Relaxed structures: Mo5Ag3

In Mo5Ag3, every Mo atom was replaced by Nb, Ta or W. Each began in the structure of Mo5Ag3, and the atoms and the lattice relaxed within its symmetry.

Mo5Ag3 (C2/m), relaxed in PBEsol (VASP) (doubtful: the result may have an error that comes from the set-up or the analysis):
{"group": "C2/m", "cell": {"a": 9.764, "b": 4.475, "c": 6.271, "beta": 112.54}, "sites": [["Ag", "2a", 0, 0, 0], ["Ag", "4i", 0.2472, 0, 0.3845], ["Mo", "2c", 0, 0, 0.5], ["Mo", "4i", 0.0145, 0.5, 0.7512], ["Mo", "4i", 0.241, 0.5, 0.1123]]}

Mo5Ag3 (C2/m), relaxed in WC (SIESTA) (doubtful: the result may have an error that comes from the set-up or the analysis):
{"group": "C2/m", "cell": {"a": 9.773, "b": 4.465, "c": 6.366, "beta": 112.67}, "sites": [["Ag", "2a", 0, 0, 0], ["Ag", "4i", 0.2468, 0, 0.3831], ["Mo", "2c", 0, 0, 0.5], ["Mo", "4i", 0.0136, 0.5, 0.7501], ["Mo", "4i", 0.2403, 0.5, 0.111]]}

Nb5Ag3 (C2/m), relaxed in PBEsol (VASP) (doubtful: the result may have an error that comes from the set-up or the analysis):
{"group": "C2/m", "cell": {"a": 10.077, "b": 4.684, "c": 6.365, "beta": 113.24}, "sites": [["Ag", "2a", 0, 0, 0], ["Ag", "4i", 0.2497, 0, 0.3871], ["Nb", "2c", 0, 0, 0.5], ["Nb", "4i", 0.0213, 0.5, 0.7667], ["Nb", "4i", 0.2483, 0.5, 0.1316]]}

Nb5Ag3 (C2/m), relaxed in WC (SIESTA) (doubtful: the result may have an error that comes from the set-up or the analysis):
{"group": "C2/m", "cell": {"a": 10.109, "b": 4.696, "c": 6.404, "beta": 113.15}, "sites": [["Ag", "2a", 0, 0, 0], ["Ag", "4i", 0.2492, 0, 0.3859], ["Nb", "2c", 0, 0, 0.5], ["Nb", "4i", 0.0203, 0.5, 0.7655], ["Nb", "4i", 0.248, 0.5, 0.1307]]}

Ta5Ag3 (C2/m), relaxed in WC (SIESTA) (doubtful: the result may have an error that comes from the set-up or the analysis):
{"group": "C2/m", "cell": {"a": 10.089, "b": 4.68, "c": 6.395, "beta": 112.43}, "sites": [["Ag", "2a", 0, 0, 0], ["Ag", "4i", 0.2487, 0, 0.3846], ["Ta", "2c", 0, 0, 0.5], ["Ta", "4i", 0.0163, 0.5, 0.7638], ["Ta", "4i", 0.2484, 0, 0.8668]]}

W5Ag3 (C2/m), unstable to distortion according to a learned potential, relaxed in PBEsol (VASP) (doubtful: the result may have an error that comes from the set-up or the analysis):
{"group": "C2/m", "cell": {"a": 9.796, "b": 4.518, "c": 6.228, "beta": 111.56}, "sites": [["Ag", "2a", 0, 0, 0], ["Ag", "4i", 0.2469, 0, 0.3859], ["W", "2c", 0, 0, 0.5], ["W", "4i", 0.0121, 0.5, 0.752], ["W", "4i", 0.2438, 0.5, 0.1169]]}

W5Ag3 (C2/m), unstable to distortion according to a learned potential, relaxed in WC (SIESTA) (doubtful: the result may have an error that comes from the set-up or the analysis):
{"group": "C2/m", "cell": {"a": 9.824, "b": 4.525, "c": 6.277, "beta": 111.66}, "sites": [["Ag", "2a", 0, 0, 0], ["Ag", "4i", 0.2466, 0, 0.3848], ["W", "2c", 0, 0, 0.5], ["W", "4i", 0.0116, 0.5, 0.7514], ["W", "4i", 0.2431, 0.5, 0.1157]]}

Ta5Ag3 (C2/m), held on the lattice of Mo5Ag3, relaxed in r2SCAN (VASP) (doubtful: the result may have an error that comes from the set-up or the analysis):
{"group": "C2/m", "cell": {"a": 9.827, "b": 4.482, "c": 6.383, "beta": 112.66}, "sites": [["Ag", "2a", 0, 0, 0], ["Ag", "4i", 0.2477, 0, 0.3834], ["Ta", "2c", 0, 0, 0.5], ["Ta", "4i", 0.0136, 0.5, 0.7601], ["Ta", "4i", 0.2498, 0.5, 0.1332]]}

Ta5Ag3 (C2/m), held on the lattice of Mo5Ag3, relaxed in PBEsol (VASP) (doubtful: the result may have an error that comes from the set-up or the analysis):
{"group": "C2/m", "cell": {"a": 9.763, "b": 4.474, "c": 6.273, "beta": 112.55}, "sites": [["Ag", "2a", 0, 0, 0], ["Ag", "4i", 0.2476, 0, 0.3832], ["Ta", "2c", 0, 0, 0.5], ["Ta", "4i", 0.013, 0.5, 0.7594], ["Ta", "4i", 0.2499, 0, 0.8667]]}

Ta5Ag3 (C2/m), held on the lattice of Mo5Ag3, relaxed in WC (SIESTA) (doubtful: the result may have an error that comes from the set-up or the analysis):
{"group": "C2/m", "cell": {"a": 9.77, "b": 4.463, "c": 6.373, "beta": 112.69}, "sites": [["Ag", "2a", 0, 0, 0], ["Ag", "4i", 0.2475, 0, 0.3827], ["Ta", "2c", 0, 0, 0.5], ["Ta", "4i", 0.0131, 0.5, 0.7589], ["Ta", "4i", 0.2494, 0.5, 0.1322]]}
